Relaxed structures: MnFe5PtPd

In MnFe5PtPd, one Pt atom in 4 was replaced by Ni or Ir. All runs used one cell of 32 atoms, in which the atoms and the lattice relaxed.

MnFe5PtPd (Amm2), spin-polarized, relaxed in PBEsol:
{"group": "Amm2", "cell": {"a": 3.097, "b": 8.124, "c": 8.031}, "sites": [["Fe", "2b", 0.5, 0, 0.7502], ["Fe", "4d", 0, 0.2439, 0.7502], ["Fe", "4e", 0.5, 0.2497, 0.0001], ["Mn", "2b", 0.5, 0, 0.2493], ["Pd", "2a", 0, 0, 0.0001], ["Pt", "2a", 0, 0, 0.4997]]}

Ni substituting for Pt in MnFe5PtPd (Amm2), 1 in 4, spin-polarized, relaxed in PBEsol:
{"group": "Imm2", "cell": {"a": 8.14, "b": 12.151, "c": 8.055}, "sites": [["Fe", "4c", 0.2432, 0, 0.2515], ["Fe", "4c", 0.2443, 0.5, 0.2487], ["Fe", "4d", 0, 0.1212, 0.2562], ["Fe", "4d", 0, 0.3747, 0.2479], ["Fe", "8e", 0.2442, 0.25, 0.2498], ["Fe", "8e", 0.2448, 0.1217, 0.4997], ["Fe", "8e", 0.2486, 0.1252, 0], ["Mn", "4d", 0, 0.1213, 0.7439], ["Mn", "4d", 0, 0.3747, 0.7527], ["Ni", "2a", 0, 0, 0.4998], ["Pd", "2a", 0, 0, 0.9995], ["Pd", "2b", 0, 0.5, 0.0001], ["Pd", "4d", 0, 0.2488, 0.0003], ["Pt", "2b", 0, 0.5, 0.5004], ["Pt", "4d", 0, 0.2512, 0.5]]}

Ni substituting for Pt in MnFe5PtPd (Amm2), 1 in 4, spin-polarized, relaxed in r2SCAN:
{"group": "Imm2", "cell": {"a": 8.41, "b": 11.957, "c": 8.315}, "sites": [["Fe", "4c", 0.2394, 0, 0.252], ["Fe", "4c", 0.2404, 0.5, 0.2494], ["Fe", "4d", 0, 0.1219, 0.2544], ["Fe", "4d", 0, 0.3743, 0.2482], ["Fe", "8e", 0.2404, 0.2502, 0.2502], ["Fe", "8e", 0.2456, 0.122, 0.4998], ["Fe", "8e", 0.2493, 0.1254, 0.9998], ["Mn", "4d", 0, 0.1215, 0.7452], ["Mn", "4d", 0, 0.3745, 0.7522], ["Ni", "2a", 0, 0, 0.4978], ["Pd", "2a", 0, 0, 0.0009], ["Pd", "2b", 0, 0.5, 0.0011], ["Pd", "4d", 0, 0.249, 0.0008], ["Pt", "2b", 0, 0.5, 0.499], ["Pt", "4d", 0, 0.2495, 0.4987]]}

Ir substituting for Pt in MnFe5PtPd (Amm2), 1 in 4, spin-polarized, relaxed in PBEsol:
{"group": "Imm2", "cell": {"a": 8.17, "b": 12.184, "c": 8.081}, "sites": [["Fe", "4c", 0.2438, 0.5, 0.7498], ["Fe", "4c", 0.2447, 0, 0.7508], ["Fe", "4d", 0, 0.1229, 0.7498], ["Fe", "4d", 0, 0.3739, 0.749], ["Fe", "8e", 0.2439, 0.25, 0.7502], ["Fe", "8e", 0.2492, 0.3741, 0.5002], ["Fe", "8e", 0.2494, 0.3769, 0.0003], ["Ir", "2a", 0, 0, 0.4994], ["Mn", "4d", 0, 0.1231, 0.2496], ["Mn", "4d", 0, 0.3742, 0.2504], ["Pd", "2a", 0, 0, 0.0002], ["Pd", "2b", 0, 0.5, 0.9999], ["Pd", "4d", 0, 0.2495, 0.0003], ["Pt", "2b", 0, 0.5, 0.4998], ["Pt", "4d", 0, 0.2462, 0.4993]]}

Ir substituting for Pt in MnFe5PtPd (Amm2), 1 in 4, spin-polarized, relaxed in r2SCAN:
{"group": "Imm2", "cell": {"a": 8.479, "b": 11.841, "c": 8.411}, "sites": [["Fe", "4c", 0.2402, 0, 0.2495], ["Fe", "4c", 0.2403, 0.5, 0.2499], ["Fe", "4d", 0, 0.124, 0.2506], ["Fe", "4d", 0, 0.3748, 0.249], ["Fe", "8e", 0.2398, 0.2501, 0.2502], ["Fe", "8e", 0.2489, 0.1238, 0.4994], ["Fe", "8e", 0.2494, 0.1253, 0.9995], ["Ir", "2a", 0, 0, 0.4976], ["Mn", "4d", 0, 0.1242, 0.7506], ["Mn", "4d", 0, 0.3747, 0.7519], ["Pd", "2a", 0, 0, 0.0012], ["Pd", "2b", 0, 0.5, 0.0013], ["Pd", "4d", 0, 0.25, 0.0015], ["Pt", "2b", 0, 0.5, 0.499], ["Pt", "4d", 0, 0.25, 0.4994]]}
